Relaxed structures: Ca2H3PO6

A uniaxial stress strained Ca2H3PO6 along [0001]. Positive strain is tensile. The atoms and the rest of the lattice relaxed, so that the only stress is the imposed one.

Ca2H3PO6 (P-62m), unstable to distortion according to a learned potential, relaxed in LDA (our DFT code):
{"group": "P-62m", "cell": {"a": 6.363, "c": 3.321}, "sites": [["Ca", "2d", "1/3", "2/3", 0.5], ["H", "3f", 0, 0.2984, 0], ["O", "3f", 0, 0.4511, 0], ["O", "3g", 0, 0.7681, 0.5], ["P", "1b", 0, 0, 0.5]]}

Ca2H3PO6 (P-62m), +1.2% uniaxial strain along [0001], relaxed in r2SCAN (our DFT code):
{"group": "P-62m", "cell": {"a": 6.484, "c": 3.457}, "sites": [["Ca", "2d", "1/3", "2/3", 0.5], ["H", "3f", 0, 0.3041, 0], ["O", "3f", 0, 0.452, 0], ["O", "3g", 0, 0.7726, 0.5], ["P", "1b", 0, 0, 0.5]]}

Ca2H3PO6 (P-62m), +1.2% uniaxial strain along [0001], relaxed in PBEsol (VASP):
{"group": "P-62m", "cell": {"a": 6.461, "c": 3.424}, "sites": [["Ca", "2d", "1/3", "2/3", 0.5], ["H", "3f", 0, 0.3007, 0], ["O", "3f", 0, 0.4515, 0], ["O", "3g", 0, 0.7701, 0.5], ["P", "1b", 0, 0, 0.5]]}

Ca2H3PO6 (P-62m), +1.2% uniaxial strain along [0001], relaxed in LDA (our DFT code):
{"group": "P-62m", "cell": {"a": 6.348, "c": 3.361}, "sites": [["Ca", "2d", "1/3", "2/3", 0.5], ["H", "3f", 0, 0.298, 0], ["O", "3f", 0, 0.451, 0], ["O", "3g", 0, 0.7676, 0.5], ["P", "1b", 0, 0, 0.5]]}

Ca2H3PO6 (P-62m), +2.4% uniaxial strain along [0001], relaxed in r2SCAN (our DFT code):
{"group": "P-62m", "cell": {"a": 6.47, "c": 3.498}, "sites": [["Ca", "2d", "1/3", "2/3", 0.5], ["H", "3f", 0, 0.3038, 0], ["O", "3f", 0, 0.452, 0], ["O", "3g", 0, 0.7721, 0.5], ["P", "1b", 0, 0, 0.5]]}

Ca2H3PO6 (P-62m), +2.4% uniaxial strain along [0001], relaxed in PBEsol (VASP):
{"group": "P-62m", "cell": {"a": 6.447, "c": 3.464}, "sites": [["Ca", "2d", "1/3", "2/3", 0.5], ["H", "3f", 0, 0.3003, 0], ["O", "3f", 0, 0.4515, 0], ["O", "3g", 0, 0.7696, 0.5], ["P", "1b", 0, 0, 0.5]]}

Ca2H3PO6 (P-62m), +2.4% uniaxial strain along [0001], relaxed in LDA (our DFT code):
{"group": "P-62m", "cell": {"a": 6.334, "c": 3.401}, "sites": [["Ca", "2d", "1/3", "2/3", 0.5], ["H", "3f", 0, 0.2976, 0], ["O", "3f", 0, 0.4509, 0], ["O", "3g", 0, 0.7671, 0.5], ["P", "1b", 0, 0, 0.5]]}

Ca2H3PO6 (P-62m), +3.6% uniaxial strain along [0001], relaxed in r2SCAN (our DFT code):
{"group": "P-62m", "cell": {"a": 6.457, "c": 3.539}, "sites": [["Ca", "2d", "1/3", "2/3", 0.5], ["H", "3f", 0, 0.3034, 0], ["O", "3f", 0, 0.4519, 0], ["O", "3g", 0, 0.7716, 0.5], ["P", "1b", 0, 0, 0.5]]}

Ca2H3PO6 (P-62m), +3.6% uniaxial strain along [0001], relaxed in PBEsol (VASP):
{"group": "P-62m", "cell": {"a": 6.434, "c": 3.505}, "sites": [["Ca", "2d", "1/3", "2/3", 0.5], ["H", "3f", 0, 0.3, 0], ["O", "3f", 0, 0.4515, 0], ["O", "3g", 0, 0.7691, 0.5], ["P", "1b", 0, 0, 0.5]]}

Ca2H3PO6 (P-62m), +3.6% uniaxial strain along [0001], relaxed in LDA (our DFT code):
{"group": "P-62m", "cell": {"a": 6.32, "c": 3.441}, "sites": [["Ca", "2d", "1/3", "2/3", 0.5], ["H", "3f", 0, 0.2972, 0], ["O", "3f", 0, 0.4509, 0], ["O", "3g", 0, 0.7666, 0.5], ["P", "1b", 0, 0, 0.5]]}

Ca2H3PO6 (P-62m), +3.6% uniaxial strain along [0001], other dimensions held, relaxed in r2SCAN (our DFT code):
{"group": "P-62m", "cell": {"a": 6.498, "c": 3.539}, "sites": [["Ca", "2d", "1/3", "2/3", 0.5], ["H", "3f", 0, 0.3049, 0], ["O", "3f", 0, 0.4526, 0], ["O", "3g", 0, 0.7729, 0.5], ["P", "1b", 0, 0, 0.5]]}

Ca2H3PO6 (P-62m), +3.6% uniaxial strain along [0001], other dimensions held, relaxed in PBEsol (VASP):
{"group": "P-62m", "cell": {"a": 6.475, "c": 3.505}, "sites": [["Ca", "2d", "1/3", "2/3", 0.5], ["H", "3f", 0, 0.3016, 0], ["O", "3f", 0, 0.4522, 0], ["O", "3g", 0, 0.7704, 0.5], ["P", "1b", 0, 0, 0.5]]}

Ca2H3PO6 (P-62m), +3.6% uniaxial strain along [0001], other dimensions held, relaxed in LDA (our DFT code):
{"group": "P-62m", "cell": {"a": 6.363, "c": 3.441}, "sites": [["Ca", "2d", "1/3", "2/3", 0.5], ["H", "3f", 0, 0.2989, 0], ["O", "3f", 0, 0.4516, 0], ["O", "3g", 0, 0.768, 0.5], ["P", "1b", 0, 0, 0.5]]}
